Relaxed structures: Nb6Cr2Sn

Biaxial strain was applied to Nb6Cr2Sn in the (001) plane. Positive strain is tensile. Indices refer to the conventional cell of the ordered crystal (Imm2). The atoms and the rest of the lattice relaxed, so that the only stress is the imposed one.

Nb6Cr2Sn (Imm2), relaxed in rMS-RPBEl (VASP):
{"group": "Imm2", "cell": {"a": 3.236, "b": 9.573, "c": 9.763}, "sites": [["Cr", "4d", 0, 0.3285, 0.6776], ["Nb", "2a", 0, 0, 0.3226], ["Nb", "2a", 0, 0, 0.6559], ["Nb", "4d", 0, 0.3233, 0.3231], ["Nb", "4d", 0, 0.3287, 0.0024], ["Sn", "2a", 0, 0, 0.0153]]}

Nb6Cr2Sn (Imm2), -3% biaxial strain in the (001) plane, relaxed in r2SCAN (VASP):
{"group": "Imm2", "cell": {"a": 3.148, "b": 9.302, "c": 10.09}, "sites": [["Cr", "4d", 0, 0.3277, 0.3199], ["Nb", "2a", 0, 0, 0.3509], ["Nb", "2a", 0, 0, 0.6771], ["Nb", "4d", 0, 0.325, 0.9992], ["Nb", "4d", 0, 0.3298, 0.6777], ["Sn", "2a", 0, 0, 0.9784]]}

Nb6Cr2Sn (Imm2), -3% biaxial strain in the (001) plane, relaxed in PBEsol (GPAW):
{"group": "Imm2", "cell": {"a": 3.12, "b": 9.22, "c": 10.007}, "sites": [["Cr", "4d", 0, 0.3272, 0.3198], ["Nb", "2a", 0, 0, 0.3509], ["Nb", "2a", 0, 0, 0.6762], ["Nb", "4d", 0, 0.3246, 0.0002], ["Nb", "4d", 0, 0.3315, 0.6774], ["Sn", "2a", 0, 0, 0.9782]]}

Nb6Cr2Sn (Imm2), -1.5% biaxial strain in the (001) plane, relaxed in r2SCAN (VASP):
{"group": "Imm2", "cell": {"a": 3.197, "b": 9.446, "c": 9.919}, "sites": [["Cr", "4d", 0, 0.3282, 0.3211], ["Nb", "2a", 0, 0, 0.3472], ["Nb", "2a", 0, 0, 0.6772], ["Nb", "4d", 0, 0.3259, 0.6775], ["Nb", "4d", 0, 0.3272, 0.9983], ["Sn", "2a", 0, 0, 0.982]]}

Nb6Cr2Sn (Imm2), -1.5% biaxial strain in the (001) plane, relaxed in PBEsol (GPAW):
{"group": "Imm2", "cell": {"a": 3.168, "b": 9.363, "c": 9.835}, "sites": [["Cr", "4d", 0, 0.3275, 0.3212], ["Nb", "2a", 0, 0, 0.347], ["Nb", "2a", 0, 0, 0.6763], ["Nb", "4d", 0, 0.327, 0.9993], ["Nb", "4d", 0, 0.3275, 0.677], ["Sn", "2a", 0, 0, 0.9817]]}

Nb6Cr2Sn (Imm2), +1.5% biaxial strain in the (001) plane, relaxed in r2SCAN (VASP):
{"group": "Imm2", "cell": {"a": 3.294, "b": 9.733, "c": 9.625}, "sites": [["Cr", "4d", 0, 0.3286, 0.3234], ["Nb", "2a", 0, 0, 0.3408], ["Nb", "2a", 0, 0, 0.6776], ["Nb", "4d", 0, 0.3199, 0.6759], ["Nb", "4d", 0, 0.3305, 0.9974], ["Sn", "2a", 0, 0, 0.9883]]}

Nb6Cr2Sn (Imm2), +1.5% biaxial strain in the (001) plane, relaxed in PBEsol (GPAW):
{"group": "Imm2", "cell": {"a": 3.265, "b": 9.648, "c": 9.535}, "sites": [["Cr", "4d", 0, 0.3278, 0.3236], ["Nb", "2a", 0, 0, 0.34], ["Nb", "2a", 0, 0, 0.6769], ["Nb", "4d", 0, 0.3211, 0.6754], ["Nb", "4d", 0, 0.3308, 0.9983], ["Sn", "2a", 0, 0, 0.9883]]}

Nb6Cr2Sn (Imm2), +3% biaxial strain in the (001) plane, relaxed in r2SCAN (VASP):
{"group": "Imm2", "cell": {"a": 3.343, "b": 9.877, "c": 9.497}, "sites": [["Cr", "4d", 0, 0.3287, 0.3245], ["Nb", "2a", 0, 0, 0.3385], ["Nb", "2a", 0, 0, 0.6777], ["Nb", "4d", 0, 0.3178, 0.6747], ["Nb", "4d", 0, 0.3317, 0.9972], ["Sn", "2a", 0, 0, 0.9909]]}

Nb6Cr2Sn (Imm2), +3% biaxial strain in the (001) plane, relaxed in PBEsol (GPAW):
{"group": "Imm2", "cell": {"a": 3.313, "b": 9.79, "c": 9.404}, "sites": [["Cr", "4d", 0, 0.3278, 0.3248], ["Nb", "2a", 0, 0, 0.3373], ["Nb", "2a", 0, 0, 0.6772], ["Nb", "4d", 0, 0.3189, 0.6743], ["Nb", "4d", 0, 0.3324, 0.9982], ["Sn", "2a", 0, 0, 0.991]]}

Nb6Cr2Sn (Imm2), +3% biaxial strain in the (001) plane, relaxed in rMS-RPBEl (VASP):
{"group": "Imm2", "cell": {"a": 3.333, "b": 9.859, "c": 9.495}, "sites": [["Cr", "4d", 0, 0.3287, 0.6751], ["Nb", "2a", 0, 0, 0.3223], ["Nb", "2a", 0, 0, 0.662], ["Nb", "4d", 0, 0.3179, 0.3253], ["Nb", "4d", 0, 0.3318, 0.0031], ["Sn", "2a", 0, 0, 0.0087]]}

Nb6Cr2Sn (Imm2), +3% biaxial strain in the (001) plane, other dimensions held, relaxed in r2SCAN (VASP):
{"group": "Imm2", "cell": {"a": 3.343, "b": 9.877, "c": 9.762}, "sites": [["Cr", "4d", 0, 0.3277, 0.3219], ["Nb", "2a", 0, 0, 0.3422], ["Nb", "2a", 0, 0, 0.6773], ["Nb", "4d", 0, 0.3184, 0.6768], ["Nb", "4d", 0, 0.3316, 0.9973], ["Sn", "2a", 0, 0, 0.9885]]}

Nb6Cr2Sn (Imm2), +3% biaxial strain in the (001) plane, other dimensions held, relaxed in PBEsol (GPAW):
{"group": "Imm2", "cell": {"a": 3.313, "b": 9.79, "c": 9.675}, "sites": [["Cr", "4d", 0, 0.3267, 0.3222], ["Nb", "2a", 0, 0, 0.3412], ["Nb", "2a", 0, 0, 0.6765], ["Nb", "4d", 0, 0.3198, 0.6765], ["Nb", "4d", 0, 0.3318, 0.9983], ["Sn", "2a", 0, 0, 0.9885]]}
